Orthorhombic MnFe5Ni2 from first principles

MnFe5Ni2 was built from MnFe5Pd2 (Pmmm; itself made from Fe3Pd by substitution) by replacing Pd by Ni.

How was it computed?
VASP relaxed the cell in r2SCAN, with PBE PAW potentials (Mn_pv, Fe, Ni), a 500 eV cutoff, Gaussian smearing of 0.1 eV. A copy was also relaxed with PBEsol (VASP) and the machine-learned potential MACE-MPA-0.

Computing times, on virtual CPUs of a shared Intel Xeon server
Method | k-points | One run
r2SCAN (VASP) | 9×9×6 | 5.6 min on 16 CPUs
PBEsol (VASP) | 9×9×6 | 2.1 min on 8 CPUs
MACE-MPA-0 | n/a | under 1 s on 1 CPU
One run is the wall time to compute the 8-atom cell from scratch, at fixed geometry with those k-points, plus any analysis of its bands, orbitals and charges, which differs between methods.

r2SCAN tends to overstate a metal's moments. The formation energy's elemental references include antiferromagnetic fcc Mn. The density of states is a broadened average over interpolated bands, and can be 20% or more from the value at the Fermi level itself. The spins were started parallel, and another order may lie lower.

What does the calculation predict?
Property | Method and value
Formation energy (eV/atom) | r2SCAN gives −0.049, PBEsol gives 0.073, MACE-MPA-0 gives 0.033
Spin moment per atom (μB) | r2SCAN gives 2.40, PBEsol gives 2.09
Volume per atom (Å³) | r2SCAN gives 11.81, PBEsol gives 11.15, MACE-MPA-0 gives 11.79
Bulk modulus (GPa) | MACE-MPA-0 gives 161
Density of states at E_F (states/eV per atom) | r2SCAN gives 0.57, PBEsol gives 1.09

It has no band gap in r2SCAN, and the states at the Fermi level are mainly Fe d and Ni d.

What is known of its stability?
At 0 K, MACE-MPA-0 finds it unstable, with imaginary vibration in a supercell of 64 atoms (down to 29i cm⁻¹).

Where are the atoms?
The crystal is orthorhombic, Pmmm (No. 47), with a = 4.030 Å, b = 4.094 Å, c = 5.726 Å. Its sites are Mn 1d (1/2, 0, 1/2); Fe 1e (0, 1/2, 0), 2t (1/2, 1/2, 0.243), 1b (1/2, 0, 0), 1g (0, 1/2, 1/2); Ni 2q (0, 0, 0.247).